Relaxed structures: SiO2

In SiO2, one Si atom in 8 was replaced by B, Ga or Bi. All runs used one cell of 24 atoms, in which the atoms and the lattice relaxed.

Ga substituting for Si in SiO2 (P42/mnm), 1 in 8, relaxed in r2SCAN (VASP):
{"group": "Immm", "cell": {"a": 5.946, "b": 6.016, "c": 10.836}, "sites": [["Ga", "2d", 0, 0.5, 0], ["O", "4g", 0, 0.1847, 0], ["O", "4h", 0, 0.1916, 0.5], ["O", "8l", 0, 0.1947, 0.2471], ["O", "8m", 0.192, 0.5, 0.3762], ["O", "8m", 0.205, 0.5, 0.1367], ["Si", "2b", 0, 0.5, 0.5], ["Si", "4i", 0, 0, 0.123], ["Si", "4i", 0, 0, 0.3721], ["Si", "4j", 0, 0.5, 0.2511]]}

Bi substituting for Si in SiO2 (P42/mnm), 1 in 8, spin-polarized, relaxed in PBEsol (VASP):
{"group": "Immm", "cell": {"a": 6.047, "b": 6.224, "c": 11.155}, "sites": [["Bi", "2d", 0, 0.5, 0], ["O", "4g", 0, 0.1672, 0], ["O", "4h", 0, 0.1853, 0.5], ["O", "8l", 0, 0.1934, 0.2453], ["O", "8m", 0.1896, 0.5, 0.379], ["O", "8m", 0.2114, 0.5, 0.1514], ["Si", "2b", 0, 0.5, 0.5], ["Si", "4i", 0, 0, 0.1277], ["Si", "4i", 0, 0, 0.3681], ["Si", "4j", 0, 0.5, 0.259]]}
